Relaxed structures: KLaTi2O6

In KLaTi2O6, one La atom in 4 was replaced by Ca, Sr or Bi. All runs used one cell of 40 atoms, in which the atoms and the lattice relaxed.

Bi substituting for La in KLaTi2O6 (Amm2), 1 in 4, relaxed in PBEsol (doubtful: the cells may differ in a second way, such as a distortion that only some of them made, so their differences needn't come from the stated change):
{"group": "Fmm2", "cell": {"a": 11.033, "b": 15.555, "c": 11.094}, "sites": [["Bi", "4a", 0, 0, 0.7125], ["K", "8b", 0.25, 0.25, 0.4995], ["K", "8c", 0, 0.2483, 0.7482], ["La", "4a", 0, 0, 0.2443], ["La", "8d", 0.2469, 0, 0.992], ["O", "4a", 0, 0, 0.0121], ["O", "4a", 0, 0, 0.5061], ["O", "8b", 0.25, 0.25, 0.249], ["O", "8c", 0, 0.2499, 0.5074], ["O", "8d", 0.2441, 0, 0.2667], ["O", "16e", 0.124, 0.1179, 0.3799], ["O", "16e", 0.125, 0.1099, 0.6303], ["O", "16e", 0.1258, 0.1136, 0.1313], ["O", "16e", 0.1281, 0.1189, 0.8838], ["Ti", "8c", 0, 0.1256, 0.9917], ["Ti", "8c", 0, 0.1318, 0.4925], ["Ti", "16e", 0.2481, 0.1276, 0.2468]]}
